Relaxed structures: Sc3Ru2Ga

In Sc3Ru2Ga, every Ga atom was replaced by Al, Si or Zn. Each began in the structure of Sc3Ru2Ga, and the atoms and the lattice relaxed within its symmetry.

Sc3Ru2Ga (P4/mmm), relaxed in optB88-vdW (VASP):
{"group": "P4/mmm", "cell": {"a": 3.257, "c": 9.726}, "sites": [["Ga", "1d", 0.5, 0.5, 0.5], ["Ru", "2h", 0.5, 0.5, 0.1666], ["Sc", "1a", 0, 0, 0], ["Sc", "2g", 0, 0, 0.3174]]}

Sc3Ru2Ga (P4/mmm), relaxed in optPBE-vdW (VASP):
{"group": "P4/mmm", "cell": {"a": 3.274, "c": 9.77}, "sites": [["Ga", "1d", 0.5, 0.5, 0.5], ["Ru", "2h", 0.5, 0.5, 0.1666], ["Sc", "1a", 0, 0, 0], ["Sc", "2g", 0, 0, 0.3172]]}

Sc3Ru2Ga (P4/mmm), relaxed in r2SCAN+D3(BJ) (our DFT code):
{"group": "P4/mmm", "cell": {"a": 3.241, "c": 9.613}, "sites": [["Ga", "1d", 0.5, 0.5, 0.5], ["Ru", "2h", 0.5, 0.5, 0.1671], ["Sc", "1a", 0, 0, 0], ["Sc", "2g", 0, 0, 0.3181]]}

Sc3Ru2Al (P4/mmm), relaxed in optB88-vdW (VASP):
{"group": "P4/mmm", "cell": {"a": 3.261, "c": 9.838}, "sites": [["Al", "1d", 0.5, 0.5, 0.5], ["Ru", "2h", 0.5, 0.5, 0.1658], ["Sc", "1a", 0, 0, 0], ["Sc", "2g", 0, 0, 0.3126]]}

Sc3Ru2Al (P4/mmm), relaxed in optPBE-vdW (VASP):
{"group": "P4/mmm", "cell": {"a": 3.277, "c": 9.87}, "sites": [["Al", "1d", 0.5, 0.5, 0.5], ["Ru", "2h", 0.5, 0.5, 0.166], ["Sc", "1a", 0, 0, 0], ["Sc", "2g", 0, 0, 0.3129]]}

Sc3Ru2Al (P4/mmm), relaxed in r2SCAN+D3(BJ) (our DFT code):
{"group": "P4/mmm", "cell": {"a": 3.246, "c": 9.733}, "sites": [["Al", "1d", 0.5, 0.5, 0.5], ["Ru", "2h", 0.5, 0.5, 0.1663], ["Sc", "1a", 0, 0, 0], ["Sc", "2g", 0, 0, 0.313]]}

Sc3Ru2Al (P4/mmm), relaxed in HISS (our DFT code):
{"group": "P4/mmm", "cell": {"a": 3.261, "c": 9.77}, "sites": [["Al", "1d", 0.5, 0.5, 0.5], ["Ru", "2h", 0.5, 0.5, 0.1665], ["Sc", "1a", 0, 0, 0], ["Sc", "2g", 0, 0, 0.3106]]}

Sc3Ru2Al (P4/mmm), relaxed in HSE06 (our DFT code):
{"group": "P4/mmm", "cell": {"a": 3.263, "c": 9.782}, "sites": [["Al", "1d", 0.5, 0.5, 0.5], ["Ru", "2h", 0.5, 0.5, 0.1665], ["Sc", "1a", 0, 0, 0], ["Sc", "2g", 0, 0, 0.3111]]}

Sc3Ru2Si (P4/mmm), relaxed in PBEsol (our DFT code):
{"group": "P4/mmm", "cell": {"a": 3.261, "c": 9.157}, "sites": [["Ru", "2h", 0.5, 0.5, 0.1737], ["Sc", "1a", 0, 0, 0], ["Sc", "2g", 0, 0, 0.3282], ["Si", "1d", 0.5, 0.5, 0.5]]}

Sc3Ru2Si (P4/mmm), relaxed in optB88-vdW (VASP):
{"group": "P4/mmm", "cell": {"a": 3.294, "c": 9.264}, "sites": [["Ru", "2h", 0.5, 0.5, 0.1728], ["Sc", "1a", 0, 0, 0], ["Sc", "2g", 0, 0, 0.3279], ["Si", "1d", 0.5, 0.5, 0.5]]}

Sc3Ru2Si (P4/mmm), relaxed in optPBE-vdW (VASP):
{"group": "P4/mmm", "cell": {"a": 3.308, "c": 9.299}, "sites": [["Ru", "2h", 0.5, 0.5, 0.1731], ["Sc", "1a", 0, 0, 0], ["Sc", "2g", 0, 0, 0.3281], ["Si", "1d", 0.5, 0.5, 0.5]]}

Sc3Ru2Si (P4/mmm), relaxed in r2SCAN+D3(BJ) (our DFT code):
{"group": "P4/mmm", "cell": {"a": 3.272, "c": 9.181}, "sites": [["Ru", "2h", 0.5, 0.5, 0.1738], ["Sc", "1a", 0, 0, 0], ["Sc", "2g", 0, 0, 0.3282], ["Si", "1d", 0.5, 0.5, 0.5]]}

Sc3Ru2Si (P4/mmm), relaxed in HISS (our DFT code):
{"group": "P4/mmm", "cell": {"a": 3.279, "c": 9.217}, "sites": [["Ru", "2h", 0.5, 0.5, 0.1746], ["Sc", "1a", 0, 0, 0], ["Sc", "2g", 0, 0, 0.3265], ["Si", "1d", 0.5, 0.5, 0.5]]}

Sc3Ru2Si (P4/mmm), relaxed in HSE06 (our DFT code):
{"group": "P4/mmm", "cell": {"a": 3.285, "c": 9.223}, "sites": [["Ru", "2h", 0.5, 0.5, 0.1742], ["Sc", "1a", 0, 0, 0], ["Sc", "2g", 0, 0, 0.3268], ["Si", "1d", 0.5, 0.5, 0.5]]}

Sc3Ru2Zn (P4/mmm), relaxed in optB88-vdW (VASP):
{"group": "P4/mmm", "cell": {"a": 3.244, "c": 9.779}, "sites": [["Ru", "2h", 0.5, 0.5, 0.1666], ["Sc", "1a", 0, 0, 0], ["Sc", "2g", 0, 0, 0.3173], ["Zn", "1d", 0.5, 0.5, 0.5]]}

Sc3Ru2Zn (P4/mmm), relaxed in optPBE-vdW (VASP):
{"group": "P4/mmm", "cell": {"a": 3.26, "c": 9.838}, "sites": [["Ru", "2h", 0.5, 0.5, 0.1664], ["Sc", "1a", 0, 0, 0], ["Sc", "2g", 0, 0, 0.3166], ["Zn", "1d", 0.5, 0.5, 0.5]]}

Sc3Ru2Zn (P4/mmm), relaxed in r2SCAN+D3(BJ) (our DFT code):
{"group": "P4/mmm", "cell": {"a": 3.228, "c": 9.648}, "sites": [["Ru", "2h", 0.5, 0.5, 0.1672], ["Sc", "1a", 0, 0, 0], ["Sc", "2g", 0, 0, 0.3184], ["Zn", "1d", 0.5, 0.5, 0.5]]}

Sc3Ru2Zn (P4/mmm), relaxed in HISS (our DFT code):
{"group": "P4/mmm", "cell": {"a": 3.235, "c": 9.884}, "sites": [["Ru", "2h", 0.5, 0.5, 0.1643], ["Sc", "1a", 0, 0, 0], ["Sc", "2g", 0, 0, 0.3104], ["Zn", "1d", 0.5, 0.5, 0.5]]}

Sc3Ru2Zn (P4/mmm), relaxed in HSE06 (our DFT code):
{"group": "P4/mmm", "cell": {"a": 3.232, "c": 9.94}, "sites": [["Ru", "2h", 0.5, 0.5, 0.164], ["Sc", "1a", 0, 0, 0], ["Sc", "2g", 0, 0, 0.3099], ["Zn", "1d", 0.5, 0.5, 0.5]]}

Sc3Ru2Si (P4/mmm), held on the lattice of Sc3Ru2Ga, relaxed in r2SCAN (our DFT code):
{"group": "P4/mmm", "cell": {"a": 3.259, "c": 9.682}, "sites": [["Ru", "2h", 0.5, 0.5, 0.1708], ["Sc", "1a", 0, 0, 0], ["Sc", "2g", 0, 0, 0.3239], ["Si", "1d", 0.5, 0.5, 0.5]]}

Sc3Ru2Si (P4/mmm), held on the lattice of Sc3Ru2Ga, relaxed in PBEsol (our DFT code):
{"group": "P4/mmm", "cell": {"a": 3.228, "c": 9.617}, "sites": [["Ru", "2h", 0.5, 0.5, 0.1706], ["Sc", "1a", 0, 0, 0], ["Sc", "2g", 0, 0, 0.3241], ["Si", "1d", 0.5, 0.5, 0.5]]}

Sc3Ru2Si (P4/mmm), held on the lattice of Sc3Ru2Ga, relaxed in optB88-vdW (VASP):
{"group": "P4/mmm", "cell": {"a": 3.257, "c": 9.726}, "sites": [["Ru", "2h", 0.5, 0.5, 0.1697], ["Sc", "1a", 0, 0, 0], ["Sc", "2g", 0, 0, 0.3236], ["Si", "1d", 0.5, 0.5, 0.5]]}

Sc3Ru2Si (P4/mmm), held on the lattice of Sc3Ru2Ga, relaxed in optPBE-vdW (VASP):
{"group": "P4/mmm", "cell": {"a": 3.274, "c": 9.771}, "sites": [["Ru", "2h", 0.5, 0.5, 0.17], ["Sc", "1a", 0, 0, 0], ["Sc", "2g", 0, 0, 0.3239], ["Si", "1d", 0.5, 0.5, 0.5]]}

Sc3Ru2Si (P4/mmm), held on the lattice of Sc3Ru2Ga, relaxed in r2SCAN+D3(BJ) (our DFT code):
{"group": "P4/mmm", "cell": {"a": 3.241, "c": 9.613}, "sites": [["Ru", "2h", 0.5, 0.5, 0.171], ["Sc", "1a", 0, 0, 0], ["Sc", "2g", 0, 0, 0.3247], ["Si", "1d", 0.5, 0.5, 0.5]]}

Sc3Ru2Si (P4/mmm), held on the lattice of Sc3Ru2Ga, relaxed in HISS (our DFT code):
{"group": "P4/mmm", "cell": {"a": 3.264, "c": 9.607}, "sites": [["Ru", "2h", 0.5, 0.5, 0.1728], ["Sc", "1a", 0, 0, 0], ["Sc", "2g", 0, 0, 0.3233], ["Si", "1d", 0.5, 0.5, 0.5]]}

Sc3Ru2Si (P4/mmm), held on the lattice of Sc3Ru2Ga, relaxed in HSE06 (our DFT code):
{"group": "P4/mmm", "cell": {"a": 3.264, "c": 9.646}, "sites": [["Ru", "2h", 0.5, 0.5, 0.1716], ["Sc", "1a", 0, 0, 0], ["Sc", "2g", 0, 0, 0.3232], ["Si", "1d", 0.5, 0.5, 0.5]]}
